Cubic CaLaIr2 from first principles

This crystal was derived from CaLaRh2 (Fm-3m) by replacing Rh by Ir.

r2SCAN: meta-GGA DFT (our DFT code), gave the structure
HSE06: hybrid DFT (our DFT code), relaxed for itself

Computing times, on virtual CPUs of a shared AMD EPYC server
Method | k-points | One run
r2SCAN (our DFT code) | 10×10×10 | 29 s on 1 CPU
mBEEF (VASP) | 10×10×10 | not given
r2SCAN+rVV10 (VASP) | 10×10×10 | not given
HSE06 (our DFT code) | 8×8×8 | 24 s on 4 CPUs
HSE12s+SOC (our DFT code) | 8×8×8 | 54 s on 16 CPUs
One run is the wall time to compute the 4-atom cell from scratch, at fixed geometry with those k-points, plus any analysis of its bands, orbitals and charges, which differs between methods.

A machine-learned potential finds that this structure, once disturbed, distorts and gains at least 14 meV per atom. The plasma energy is the unscreened one, from the bands' slopes on the Fermi surface, which was sampled on a fine grid of its own, and not on the k-mesh. It is not the plasmon's energy, which is shifted by transitions between bands. Among metals that have been measured, Drude fits to optical data mostly come within 10% of such values for simple and noble metals. They are up to about 40% lower for transition metals and their compounds, and lower still for strongly correlated ones. Spin-orbit coupling can matter with Ir: in tests on metals with 5d elements, it lowered the plasma energy by 5% typically and 17% at most. The product ρλ of resistivity and mean free path follows from the Fermi surface alone, which was sampled on a fine grid of its own, and not on the k-mesh. It assumes one mean free path λ for all electrons, and gives neither ρ nor λ by itself. The smaller it is, the less resistivity a thin film's or wire's surfaces add. As a guide to real films it is rough: among metals that have been measured, fits to resistivity against thickness match it for some, and are larger for most, at times tenfold. Spin-orbit coupling can matter with Ir: in tests on W and Pt, it raised ρλ by 10 to 25%. HSE06 tends to make a metal's bands too wide and its moments too large, so a GGA is often nearer to measurement.

Formation energy (eV/atom): r2SCAN gives −0.392, HSE06 gives −0.355
Volume per atom (Å³): r2SCAN gives 21.26, HSE06 gives 21.16
Drude plasma energy (mean over directions), in eV: r2SCAN gives 6.06
Resistivity times mean free path, ρλ (mean over directions), in 10⁻¹⁶ Ω m²: r2SCAN gives 10.6

It has no band gap in r2SCAN, and the states at the Fermi level are mainly Ir d. It has none in HSE06 or HSE12s+SOC either.

At 0 K, PBEsol in our DFT code finds it unstable against strain.

The crystal is cubic (Fm-3m). Its primitive cell in fractional coordinates:
a, b, c = 4.936, 4.936, 4.936 Å; α, β, γ = 60°, 60°, 60°
Ca 0 0 0
Ir 0.25 0.25 0.25
Ir 0.75 0.75 0.75
La 0.5 0.5 0.5